Crystal record: ZrVO4 (Pc)

This crystal was modelled from HfO2 (P21/c) by replacing 50% of the Hf by Zr in an ordered pattern, then replacing Hf by V.

We optimised the atoms and lattice with plane-wave r2SCAN in our DFT code, keeping the symmetry. For comparison we relaxed it with the hybrid HSE06 (our DFT code) and PBEsol (our DFT code).

Computing times, on virtual CPUs of a shared AMD EPYC server
Method | k-points | One run
r2SCAN (our DFT code) | 6×6×6 | 2.4 min on 2 CPUs
PBEsol (our DFT code) | 6×6×6 | 94 s on 1 CPU
r2SCAN (our DFT code, second run) | 6×6×6 | 1.7 min on 2 CPUs
TASK (VASP) | 6×6×6 | not given
HSE06 (our DFT code) | 6×6×6 | 4 min on 8 CPUs
One run is the wall time to compute the 12-atom cell from scratch, at fixed geometry with those k-points, plus any analysis of its bands, orbitals and charges, which differs between methods.

The density of states is a broadened average over interpolated bands, and can be 20% or more from the value at the Fermi level itself. Bulk ZrVO4 was computed with parallel spins. At its relaxed geometry under PBEsol, the lower of two antiparallel starts ends within 15 meV per magnetic atom, so the true order is left open.

{"space_group": "Pc (No. 7)", "abc_angstrom": [4.882, 4.945, 5.359], "angles": [90, 95.96, 90], "sites": [["O", "2a", 0.0637, 0.432, 0.1025], ["O", "2a", 0.9471, 0.0551, 0.455], ["O", "2a", 0.4572, 0.0483, 0.1128], ["O", "2a", 0.581, 0.5409, 0.3633], ["Zr", "2a", 0.2081, 0.2178, 0.783], ["V", "2a", 0.7429, 0.2755, 0.1834]]}

Property | Method and value
Band gap (eV) | r2SCAN gives 0.43, HSE06 gives 2.53, PBEsol gives 0.00
Formation energy (eV/atom) | r2SCAN gives −3.150, HSE06 gives −3.065, PBEsol gives −2.919
Spin moment per atom (μB) | r2SCAN gives 0.17, HSE06 gives 0.17, PBEsol gives 0.17
Volume per atom (Å³) | r2SCAN gives 10.72, HSE06 gives 10.63, PBEsol gives 10.51
Density of states within 0.4 eV of E_F (states/eV per atom) | PBEsol gives 0.34
Highest phonon at Γ (cm⁻¹) | r2SCAN gives 750, HSE06 gives 783, PBEsol gives 713

In r2SCAN the valence edge is mainly V d and O p; the conduction edge is mainly V d.

At 0 K, r2SCAN finds no imaginary vibration at the zone centre.